TaW2TiMo5 (Cm)

This crystal was modelled from TaW2Mo6 (C2/m) by replacing 16.7% of the Mo by Ti in an ordered pattern.

We optimised the atoms and lattice with plane-wave r2SCAN in our DFT code, keeping the symmetry. For comparison we relaxed it with the hybrid HSE06 (our DFT code) and the machine-learned potential PET-OMAD-S.

Computing times, on virtual CPUs of a shared AMD EPYC server
Method | k-points | One run
r2SCAN (our DFT code) | 8×8×7 | 4 min on 1 CPU
r2SCAN (VASP) | 8×8×7 | not given
HSE06 (our DFT code) | 8×8×7 | 2.6 min on 16 CPUs
PET-OMAD-S | n/a | under 1 s on 1 CPU
One run is the wall time to compute the 9-atom cell from scratch, at fixed geometry with those k-points, plus any analysis of its bands, orbitals and charges, which differs between methods.

HSE06 tends to make a metal's bands too wide and its moments too large, so a GGA is often nearer to measurement. The density of states is a broadened average over interpolated bands, and can be 20% or more from the value at the Fermi level itself.

The crystal is monoclinic (Cm). Its primitive cell in JSON:
{"lattice_angstrom": [[6.5445, -2.234, -0.0023], [6.5445, 2.234, -0.0023], [-1.9126, 0.0, 4.8945]], "species": ["Ti", "Mo", "Mo", "Mo", "Mo", "Mo", "Ta", "W", "W"], "fractional": [[0.225, 0.225, 0.1167], [0.7771, 0.7771, 0.884], [0.333, 0.333, 0.6737], [0.6653, 0.6653, 0.3324], [0.4446, 0.4446, 0.2266], [0.5575, 0.5575, 0.7794], [0.9987, 0.9987, 0.9976], [0.1118, 0.1118, 0.5555], [0.8871, 0.8871, 0.4341]]}

Property | r2SCAN | HSE06 | PET-OMAD-S
Formation energy (eV/atom) | −0.117 | −0.113 | −0.108
Volume per atom (Å³) | 15.90 | 15.73 | 15.60
Bulk modulus (GPa) | n/a | n/a | 242
Density of states within 0.4 eV of E_F (states/eV per atom) | 0.48 | 0.39 | n/a

It has no band gap in r2SCAN. It has none in HSE06 either.

At 0 K, PET-OMAD-S finds no imaginary vibration in a supercell of 72 atoms. Its r2SCAN energy of mixing from TaW2Mo6 and TaW2Ti6 in the C2/m structure is −72 meV/atom.